Relaxed structures: GaAl2P2As

In GaAl2P2As, every As atom was replaced by N or Sb. Each began in the structure of GaAl2P2As, and the atoms and the lattice relaxed within its symmetry.

GaAl2P2As (Cm), relaxed in PBEsol (VASP):
{"group": "Cm", "cell": {"a": 12.969, "b": 3.913, "c": 5.527, "beta": 115.21}, "sites": [["Al", "2a", 0.1711, 0.5, 0.6771], ["Al", "2a", 0.4998, 0.5, 0.9882], ["As", "2a", 0.4998, 0, 0.2512], ["Ga", "2a", 0.3289, 0, 0.3347], ["P", "2a", 0.1678, 0, 0.9177], ["P", "2a", 0.3325, 0.5, 0.5811]]}

GaAl2P2Sb (Cm), held on the lattice of GaAl2P2As, relaxed in PBEsol (VASP):
{"group": "Cm", "cell": {"a": 12.969, "b": 3.913, "c": 5.527, "beta": 115.21}, "sites": [["Al", "2a", 0.1811, 0.5, 0.7013], ["Al", "2a", 0.4995, 0.5, 0.9592], ["Ga", "2a", 0.3197, 0, 0.3383], ["P", "2a", 0.1702, 0, 0.9191], ["P", "2a", 0.3299, 0.5, 0.5767], ["Sb", "2a", 0.4997, 0, 0.2554]]}
